Relaxed structures: ZrW2Mo

Shear strain was applied to ZrW2Mo between [001] and [010]. The strain is the decrease of the right angle between them, in hundredths of a radian. Indices refer to the conventional cell of the ordered crystal (P2/m). Only the atoms relaxed in the strained cells.

ZrW2Mo (P2/m), +1.5% shear strain between [001] and [010], relaxed in PBE (GPAW):
{"group": "P-1", "cell": {"a": 2.842, "b": 4.589, "c": 5.341, "alpha": 89.14, "beta": 79.21, "gamma": 89.84}, "sites": [["Mo", "1a", 0, 0, 0], ["W", "2i", 0.2404, 0.501, 0.2442], ["Zr", "1f", 0.5, 0, 0.5]]}

ZrW2Mo (P2/m), +3% shear strain between [001] and [010], relaxed in PBE (GPAW):
{"group": "P-1", "cell": {"a": 2.842, "b": 4.589, "c": 5.341, "alpha": 88.28, "beta": 79.21, "gamma": 89.68}, "sites": [["Mo", "1a", 0, 0, 0], ["W", "2i", 0.2404, 0.502, 0.2443], ["Zr", "1f", 0.5, 0, 0.5]]}

ZrW2Mo (P2/m), +4.5% shear strain between [001] and [010], relaxed in PBE (GPAW):
{"group": "P-1", "cell": {"a": 2.842, "b": 4.59, "c": 5.342, "alpha": 87.42, "beta": 79.21, "gamma": 89.52}, "sites": [["Mo", "1a", 0, 0, 0], ["W", "2i", 0.2405, 0.503, 0.2443], ["Zr", "1f", 0.5, 0, 0.5]]}
